Monoclinic Cd4S3Te from first principles

Cd4S3Te was built from Ge4S3Te (C2/m; itself made from Ge2SeTe by substitution) by replacing Ge by Cd.

VASP relaxed the cell in r2SCAN, with PBE PAW potentials (S, Cd, Te), a 500 eV cutoff, Gaussian smearing of 0.1 eV. A copy was also relaxed with PBEsol (VASP) and the machine-learned potential PET-OMat-S.

Computing times, on virtual CPUs of a shared Intel Xeon server
Method | k-points | One run
r2SCAN (VASP) | 10×10×6 | not given
r2SCAN (GPAW) | 10×10×6 | 9.6 min on 8 CPUs
PBEsol (VASP) | 10×10×6 | not given
PET-OMat-S | n/a | under 1 s on 1 CPU
One run is the wall time to compute the 8-atom cell from scratch, at fixed geometry with those k-points, plus any analysis of its bands, orbitals and charges, which differs between methods.

A machine-learned potential finds that this structure, once disturbed, distorts and gains at least 19 meV per atom. The formation energy's elemental references include the S8 molecule. The density of states is a broadened average over interpolated bands, and can be 20% or more from the value at the Fermi level itself.

Method | Formation energy (eV/atom) | Volume per atom (Å³) | Bulk modulus (GPa) | Density of states at E_F (states/eV per atom)
r2SCAN | −0.597 | 22.41 | n/a | 0.09
PBEsol | −0.437 | 21.65 | n/a | 0.12
PET-OMat-S | −0.427 | 22.98 | 56 | n/a

It has no band gap in r2SCAN, and the states at the Fermi level are mainly Te p and Cd s.

At 0 K, PET-OMat-S finds it unstable, with imaginary vibration at the zone centre (down to 36i cm⁻¹).

The crystal is monoclinic (C2/m). Its primitive cell in POSCAR format:
Cd4S3Te
1.0
6.5993 -1.9853 -0.017
6.5993 1.9853 -0.017
-1.2195 0 6.8442
S Cd Te
3 4 1
Direct
0.2512 0.2512 0.7596
0 0 0
0.7488 0.7488 0.2404
0.8636 0.8636 0.6465
0.6243 0.6243 0.8952
0.3757 0.3757 0.1048
0.1364 0.1364 0.3535
0.5 0.5 0.5